Crystal record: Rb2CdThSe4 (P2/m)

Rb2CdThSe4 was derived from Rb2CaThSe4 (P2/m) by replacing Ca by Cd.

How was it computed?
Our DFT code relaxed the cell in r2SCAN, with our DFT code's soft PAW datasets, plane waves to 500 eV, Gaussian smearing of 0.02 eV. That geometry also served for the hybrid HSE06 (VASP). A copy was also relaxed with PBEsol (our DFT code).

Computing times, on virtual CPUs of a shared AMD EPYC server
Method | k-points | One run
r2SCAN (our DFT code) | 4×6×3 | 71 s on 1 CPU
PBEsol (our DFT code) | 4×6×3 | 35 s on 1 CPU
r2SCAN+D3(BJ)+SOC (our DFT code) | 4×6×3 | 62 s on 2 CPUs
TASK (VASP) | 4×6×3 | not given
HSE06 (VASP) | 2×4×2 | not given
DD-PBE0 (VASP) | 2×4×2 | not given
One run is the wall time to compute the 8-atom cell from scratch, at fixed geometry with those k-points, plus any analysis of its bands, orbitals and charges, which differs between methods. One run of DD-PBE0 (VASP) leaves out the run for its permittivity.

Spin-orbit coupling is left out of the properties listed below, though the crystal holds Th.

Where are the atoms?
data_Rb2CdThSe4
_symmetry_space_group_name_H-M 'P2/m'
_symmetry_Int_Tables_number 10
_cell_length_a 7.37
_cell_length_b 4.302
_cell_length_c 8.409
_cell_angle_alpha 90
_cell_angle_beta 108.52
_cell_angle_gamma 90
loop_
_atom_site_label
_atom_site_fract_x
_atom_site_fract_y
_atom_site_fract_z
Cd1 0 0.5 0.5
Se1 0.2273 0 0.6887
Se2 0.2749 0.5 0.2933
Rb1 0 0 0
Rb2 0.5 0.5 0
Th1 0.5 0 0.5

Rb has 6 Se at 3.38 to 3.53 Å; Th has 6 Se at 2.93 Å; Cd has 6 Se at 2.87 to 3.06 Å.

What does the calculation predict?
Property | Method and value
Band gap (eV) | r2SCAN gives 1.97, HSE06 gives 2.33, PBEsol gives 1.46
Formation energy (eV/atom) | r2SCAN gives −1.524, PBEsol gives −1.256
Volume per atom (Å³) | r2SCAN gives 31.60, PBEsol gives 30.49
Mean static permittivity | r2SCAN gives 15.3, PBEsol gives 16.5
Bulk modulus (GPa) | PBEsol gives 35
Harmonic-mean electron mass (m_e) | r2SCAN gives 0.290, PBEsol gives 0.241

In r2SCAN the gap is indirect; the valence edge is mainly Se p. TASK in the program VASP disagrees on the harmonic-mean electron mass, giving 0.572 m_e.

What is known of its stability?
At 0 K, r2SCAN finds no imaginary vibration at the zone centre.